Relaxed structures: FeI3O9

A uniaxial stress strained FeI3O9 along [0001]. Positive strain is tensile. The atoms and the rest of the lattice relaxed, so that the only stress is the imposed one.

FeI3O9 (P63), +0.8% uniaxial strain along [0001], spin-polarized, not the ground state, relaxed in PBE (VASP):
{"group": "P6_3", "cell": {"a": 9.318, "c": 5.453}, "sites": [["Fe", "2b", "1/3", "2/3", 0.8842], ["I", "6c", 0.0256, 0.6832, 0.2535], ["O", "6c", 0.0631, 0.8376, 0.0247], ["O", "6c", 0.1265, 0.5757, 0.0983], ["O", "6c", 0.1891, 0.474, 0.6607]]}

FeI3O9 (P63), +1.6% uniaxial strain along [0001], spin-polarized, not the ground state, relaxed in PBE (VASP):
{"group": "P6_3", "cell": {"a": 9.302, "c": 5.496}, "sites": [["Fe", "2b", "1/3", "2/3", 0.8838], ["I", "6c", 0.0264, 0.6835, 0.2522], ["O", "6c", 0.0636, 0.8382, 0.0256], ["O", "6c", 0.1263, 0.5751, 0.0973], ["O", "6c", 0.1891, 0.4737, 0.6621]]}

FeI3O9 (P63), +2.4% uniaxial strain along [0001], spin-polarized, not the ground state, relaxed in PBE (VASP):
{"group": "P6_3", "cell": {"a": 9.286, "c": 5.54}, "sites": [["Fe", "2b", "1/3", "2/3", 0.8845], ["I", "6c", 0.0269, 0.6839, 0.2509], ["O", "6c", 0.0634, 0.8384, 0.0257], ["O", "6c", 0.1261, 0.5747, 0.0966], ["O", "6c", 0.1894, 0.4736, 0.6638]]}

FeI3O9 (P63), +2.4% uniaxial strain along [0001], other dimensions held, spin-polarized, not the ground state, relaxed in PBE (VASP):
{"group": "P6_3", "cell": {"a": 9.335, "c": 5.54}, "sites": [["Fe", "2b", "1/3", "2/3", 0.8854], ["I", "6c", 0.0261, 0.6831, 0.2503], ["O", "6c", 0.0615, 0.8362, 0.0247], ["O", "6c", 0.1267, 0.576, 0.097], ["O", "6c", 0.189, 0.4747, 0.6646]]}
